Computed properties of ZrVN2 (P-6)

This crystal was derived from ZrWN2 (P-6; itself made from TaN by substitution) by replacing W by V.

Method
Structure relaxed by r2SCAN in our DFT code. Relaxed separately: PBEsol (our DFT code).

Computing times, on virtual CPUs of a shared AMD EPYC server
Method | k-points | One run
r2SCAN (our DFT code) | 8×8×6 | 77 s on 1 CPU
PBEsol (our DFT code) | 8×8×6 | 29 s on 1 CPU
SCAN+rVV10 (VASP) | 8×8×6 | not given
TPSS (VASP) | 8×8×6 | not given
HSE06 (our DFT code) | 8×8×6 | 66 s on 8 CPUs
HISS (our DFT code) | 8×8×6 | 60 s on 8 CPUs
One run is the wall time to compute the 12-atom cell from scratch, at fixed geometry with those k-points, plus any analysis of its bands, orbitals and charges, which differs between methods.

The resistivity is only the part that phonons cause in a perfect, ordered crystal, by the Boltzmann equation with harmonic phonons and no thermal expansion. In tests, half of 74 compounds measured 1.1 to 2 times r2SCAN's value, or 1.2 to 2.1 times PBEsol's, in part from their defects. A quarter measured more, carbides often several times as much, and a few about a third less than was computed. With a mean free path under about 3 nm a real metal's resistivity begins to saturate. That is left out, and may be why PBEsol puts titanium's and vanadium's about 25% high. Vanadium's is 60% high in r2SCAN, which makes its coupling too strong. The mean over directions is the inverse of the mean conductivity, and is near a polycrystal's value.

Structure
Hexagonal, P-6 (No. 174), with a = 5.180 Å, c = 5.751 Å
N 3j (0.0187, 0.4207, 0), 3k (0.0226, 0.3773, 1/2)
Zr 1a (0, 0, 0), 2i (2/3, 1/3, 0.251)
V 2h (1/3, 2/3, 0.252), 1b (0, 0, 1/2)

Properties
Property | Method and value
Formation energy (eV/atom) | r2SCAN gives −1.333, PBEsol gives −1.318
Volume per atom (Å³) | r2SCAN gives 11.13, PBEsol gives 10.90
Resistivity from phonons at 300 K (mean over directions), in μΩ cm | r2SCAN gives 110.5, PBEsol gives 83.8
Bulk modulus (GPa) | PBEsol gives 255

It has no band gap in r2SCAN, and the states at the Fermi level are mainly V d and Zr d. It has none in HSE06 or HISS either.

Stability
At 0 K, r2SCAN finds no imaginary vibration in a supercell of 96 atoms.